Relaxed structures: BaRuRhP2

Films of BaRuRhP2 with (100) faces were cut to different thicknesses. Each has the bulk's composition, and bare surfaces. The in-plane lattice was held at the bulk's, and all atoms relaxed.

The (100) surface of BaRuRhP2 (I-4m2), 4.0 Å film, relaxed in r2SCAN:
10
Lattice="3.9788 0 0 0 12.5959 0 0 0 14.9767" pbc="T T F"
P 1.989 2.389 5.931
Ru 0 3.331 6.34
P 1.989 10.173 6.431
Rh 0 9.234 6.835
Ba 0 0.065 7.327
Ba 1.989 6.363 7.649
Rh 1.989 2.936 8.142
P 0 3.875 8.546
Ru 1.989 9.629 8.637
P 0 8.687 9.046

The (100) surface of BaRuRhP2 (I-4m2), 4.0 Å film, relaxed in PBEsol:
10
Lattice="3.9535 0 0 0 12.3483 0 0 0 14.9767" pbc="T T F"
P 1.977 2.302 5.947
Ru 0 3.259 6.345
P 1.977 10.009 6.436
Rh 0 9.055 6.828
Ba 0 0.07 7.397
Ba 1.977 6.245 7.58
Rh 1.977 2.881 8.149
P 0 3.835 8.541
Ru 1.977 9.434 8.632
P 0 8.476 9.03

The (100) surface of BaRuRhP2 (I-4m2), 5.9 Å film, relaxed in r2SCAN:
15
Lattice="3.9788 0 0 0 12.5959 0 0 0 16.9535" pbc="T T F"
P 1.989 2.184 6.431
Ba 1.989 6.317 6.428
P 1.989 10.419 6.477
Ru 0 3.276 6.563
Rh 0 9.353 6.594
Rh 1.989 3.306 8.477
P 0 4.468 8.477
P 0 8.076 8.477
Ru 1.989 9.248 8.477
Ba 0 12.571 8.477
Ru 0 3.276 10.39
Rh 0 9.353 10.359
P 1.989 2.184 10.523
Ba 1.989 6.317 10.526
P 1.989 10.419 10.477

The (100) surface of BaRuRhP2 (I-4m2), 5.9 Å film, relaxed in PBEsol:
15
Lattice="3.9535 0 0 0 12.3483 0 0 0 16.9535" pbc="T T F"
P 1.977 2.114 6.437
Ba 1.977 6.18 6.438
P 1.977 10.249 6.488
Ru 0 3.206 6.57
Rh 0 9.175 6.601
Rh 1.977 3.239 8.477
P 0 4.408 8.477
P 0 7.892 8.477
Ru 1.977 9.069 8.477
Ba 0 12.332 8.477
Ru 0 3.206 10.383
Rh 0 9.175 10.353
P 1.977 2.114 10.517
Ba 1.977 6.18 10.516
P 1.977 10.249 10.466

The (100) surface of BaRuRhP2 (I-4m2), 7.9 Å film, relaxed in r2SCAN:
20
Lattice="3.9788 0 0 0 12.5959 0 0 0 18.9302" pbc="T T F"
P 1.989 2.369 6.076
Ru 0 3.426 6.306
Ba 1.989 6.515 6.56
P 1.989 10.145 6.595
Rh 0 9.141 6.915
Ba 0 12.57 7.762
Rh 1.989 3.269 8.207
P 0 4.448 8.356
Ru 1.989 9.292 8.793
P 0 8.104 8.933
P 1.989 1.806 9.997
Ru 0 2.994 10.137
P 1.989 10.746 10.574
Rh 0 9.566 10.723
Ba 1.989 6.272 11.168
Rh 1.989 2.843 12.016
P 0 3.847 12.335
Ba 0 0.217 12.37
Ru 1.989 9.724 12.624
P 0 8.667 12.855

The (100) surface of BaRuRhP2 (I-4m2), 7.9 Å film, relaxed in PBEsol:
20
Lattice="3.9535 0 0 0 12.3483 0 0 0 18.9302" pbc="T T F"
P 1.977 2.321 6.191
Ru 0 3.386 6.432
Ba 1.977 6.326 6.532
P 1.977 9.981 6.521
Rh 0 8.951 6.816
Ba 0 12.32 7.83
Rh 1.977 3.214 8.327
P 0 4.403 8.477
Ru 1.977 9.104 8.693
P 0 7.91 8.833
P 1.977 1.735 10.097
Ru 0 2.93 10.238
P 1.977 10.577 10.453
Rh 0 9.389 10.603
Ba 1.977 6.145 11.101
Rh 1.977 2.777 12.114
Ba 0 0.152 12.399
P 0 3.807 12.409
Ru 1.977 9.56 12.498
P 0 8.495 12.74
